Relaxed structures: NiSi2

In NiSi2, one Ni atom in 8 was replaced by Mn, Fe or Pt. All runs used one cell of 24 atoms, in which the atoms and the lattice relaxed.

Mn substituting for Ni in NiSi2 (Fm-3m), 1 in 8, relaxed in PBEsol (Quantum ESPRESSO):
{"group": "Fm-3m", "cell": {"a": 10.747}, "sites": [["Mn", "4a", 0, 0, 0], ["Ni", "4b", 0, 0, 0.5], ["Ni", "24d", 0, 0.25, 0.25], ["Si", "32f", 0.1228, 0.1228, 0.1228], ["Si", "32f", 0.1262, 0.1262, 0.3738]]}

Fe substituting for Ni in NiSi2 (Fm-3m), 1 in 8, relaxed in PBEsol (Quantum ESPRESSO):
{"group": "Fm-3m", "cell": {"a": 10.725}, "sites": [["Fe", "4a", 0, 0, 0], ["Ni", "4b", 0, 0, 0.5], ["Ni", "24d", 0, 0.25, 0.25], ["Si", "32f", 0.1227, 0.1227, 0.1227], ["Si", "32f", 0.126, 0.126, 0.374]]}

Pt substituting for Ni in NiSi2 (Fm-3m), 1 in 8, relaxed in PBEsol (Quantum ESPRESSO):
{"group": "Fm-3m", "cell": {"a": 10.884}, "sites": [["Ni", "4b", 0, 0, 0.5], ["Ni", "24d", 0, 0.25, 0.25], ["Pt", "4a", 0, 0, 0], ["Si", "32f", 0.1248, 0.1248, 0.3752], ["Si", "32f", 0.1298, 0.1298, 0.1298]]}
